Relaxed structures: CuNbO3

In CuNbO3, every O atom was replaced by S or Se. Each began in the structure of CuNbO3, and the atoms and the lattice relaxed within its symmetry.

CuNbO3 (R-3), unstable to distortion according to a learned potential, relaxed in LDA (VASP):
{"group": "R-3", "cell": {"a": 5.21, "c": 13.856}, "sites": [["Cu", "6c", 0, 0, 0.133], ["Nb", "6c", 0, 0, 0.3521], ["O", "18f", 0.0147, 0.3153, 0.2535]]}

CuNbS3 (R-3), relaxed in PBEsol (GPAW):
{"group": "R-3", "cell": {"a": 5.983, "c": 16.671}, "sites": [["Cu", "6c", 0, 0, 0.1559], ["Nb", "6c", 0, 0, 0.3428], ["S", "18f", 0.0008, 0.3266, 0.2481]]}

CuNbS3 (R-3), relaxed in LDA (VASP):
{"group": "R-3", "cell": {"a": 5.942, "c": 16.569}, "sites": [["Cu", "6c", 0, 0, 0.1573], ["Nb", "6c", 0, 0, 0.3418], ["S", "18f", 0.0017, 0.6728, 0.753]]}

CuNbSe3 (R-3), relaxed in PBEsol (GPAW):
{"group": "R-3", "cell": {"a": 6.244, "c": 17.502}, "sites": [["Cu", "6c", 0, 0, 0.164], ["Nb", "6c", 0, 0, 0.3316], ["Se", "18f", 0.0014, 0.6643, 0.7521]]}

CuNbSe3 (R-3), relaxed in LDA (VASP):
{"group": "R-3", "cell": {"a": 6.204, "c": 17.382}, "sites": [["Cu", "6c", 0, 0, 0.1644], ["Nb", "6c", 0, 0, 0.3326], ["Se", "18f", 0.0021, 0.6719, 0.0864]]}
